Relaxed structures: Hf2TiSnS8

In a sheet of Hf2TiSnS8, every Ti atom was replaced by V, Zr, Mo or Pt. Each began in the structure of Hf2TiSnS8, and the atoms and the in-plane lattice relaxed within its symmetry.

A sheet of Hf2VSnS8, spin-polarized, relaxed in PBEsol (GPAW):
12
Lattice="3.5332 0 0 0 12.2227 0 0 0 16.2601" pbc="T T F"
S 1.767 1.047 6.477
S 0 9.965 6.681
S 0 4.28 6.75
S 1.767 7.224 6.847
Hf 0 12.134 7.853
Sn 1.767 3.108 8.13
V 1.767 9.219 8.13
Hf 0 6.305 8.408
S 1.767 11.215 9.413
S 0 1.936 9.51
S 0 8.474 9.579
S 1.767 5.169 9.783

A sheet of Hf2ZrSnS8, relaxed in PBEsol (GPAW):
12
Lattice="3.6132 0 0 0 12.5867 0 0 0 16.3056" pbc="T T F"
S 1.807 1.1 6.577
S 0 10.47 6.642
S 0 4.322 6.757
S 1.807 7.33 6.822
Hf 0 0.017 7.963
Sn 1.807 3.201 8.153
Zr 1.807 9.494 8.153
Hf 0 6.384 8.342
S 0 2.079 9.549
S 1.807 11.658 9.483
S 1.807 5.301 9.729
S 0 8.518 9.664

A sheet of Hf2MoSnS8, spin-polarized, unstable to distortion according to a learned potential, relaxed in PBEsol (GPAW):
12
Lattice="3.4855 0 0 0 12.2547 0 0 0 16.2829" pbc="T T F"
S 1.743 1.002 6.574
S 0 10.072 6.626
S 0 4.258 6.715
S 1.743 7.271 6.714
Hf 0 12.15 7.996
Sn 1.743 3.116 8.141
Mo 1.743 9.243 8.141
Hf 0 6.337 8.287
S 0 1.974 9.568
S 1.743 11.216 9.569
S 1.743 5.23 9.709
S 0 8.414 9.656

A sheet of Hf2PtSnS8, relaxed in PBEsol (GPAW):
12
Lattice="3.5861 0 0 0 12.0948 0 0 0 16.2747" pbc="T T F"
S 1.793 7.208 6.63
S 1.793 0.913 6.676
S 0 4.139 6.692
S 0 9.876 6.708
Sn 1.793 3.075 8.137
Pt 1.793 9.123 8.137
Hf 0 11.943 8.108
Hf 0 6.303 8.167
S 0 2.012 9.583
S 1.793 5.238 9.598
S 0 8.37 9.567
S 1.793 11.038 9.644

A sheet of Hf2ZrSnS8, held on the lattice of Hf2TiSnS8, relaxed in PBEsol (GPAW):
12
Lattice="3.556 0 0 0 12.3576 0 0 0 16.0727" pbc="T T F"
S 1.778 1.094 6.41
S 0 10.268 6.491
S 0 4.252 6.622
S 1.778 7.179 6.699
Hf 0 0.025 7.822
Sn 1.778 3.142 8.036
Zr 1.778 9.321 8.036
Hf 0 6.26 8.25
S 1.778 11.463 9.374
S 0 2.033 9.451
S 0 8.374 9.581
S 1.778 5.191 9.663
